Computed properties of MgZn4S4Te (P1)

MgZn4S4Te was modelled from Zn5S4Te (I-4; itself made from ZnS by substitution) by replacing 20% of the Zn by Mg in an ordered pattern.

How was it computed?
Structure relaxed by r2SCAN in our DFT code. Also run on that structure: the hybrid HSE06 (VASP). Relaxed separately: PBEsol (our DFT code).

Computing times, on virtual CPUs of a shared AMD EPYC server
Method | k-points | One run
r2SCAN (our DFT code) | 5×5×5 | 2.1 min on 1 CPU
PBEsol (our DFT code) | 5×5×5 | 80 s on 1 CPU
OFR2 (VASP) | 5×5×5 | not given
B3LYP (VASP) | 3×3×3 | not given
HSE06 (VASP) | 3×3×3 | not given
One run is the wall time to compute the 10-atom cell from scratch, at fixed geometry with those k-points, plus any analysis of its bands, orbitals and charges, which differs between methods.

Spin-orbit coupling is left out of the properties listed below, though the crystal holds Te. The formation energy's elemental references include the S8 molecule.

Where are the atoms?
The crystal is triclinic (P1). Its primitive cell in POSCAR format:
MgZn4S4Te
1.0
-4.4 4.3837 2.7806
4.4007 -4.4031 2.8124
4.4343 4.4374 -2.8112
S Mg Zn Te
4 1 4 1
Direct
0.6472 0.5513 0.7196
0.8564 0.9595 0.2912
0.4351 0.1371 0.0859
0.0592 0.3502 0.9045
0.7491 0.5807 0.394
0.4167 0.8094 0.1744
0.9988 0 0.9982
0.6348 0.2354 0.8241
0.1905 0.3713 0.6087
0.2621 0.7551 0.4994

What does the calculation predict?
Property | r2SCAN | HSE06 | PBEsol
Band gap (eV) | 2.59 | 3.14 | 1.97
Formation energy (eV/atom) | −0.998 | n/a | −0.821
Volume per atom (Å³) | 21.79 | n/a | 21.40
Mean static permittivity | 8.7 | n/a | 9.3
Bulk modulus (GPa) | n/a | n/a | 67

In r2SCAN the gap is direct; the valence edge is mainly S p and Te p; the conduction edge is mainly Zn s and S s.

What is known of its stability?
At 0 K, r2SCAN finds no imaginary vibration at the zone centre. Its r2SCAN energy of mixing from Zn5S4Te and Mg5S4Te in the I-4 structure is +10 meV/atom.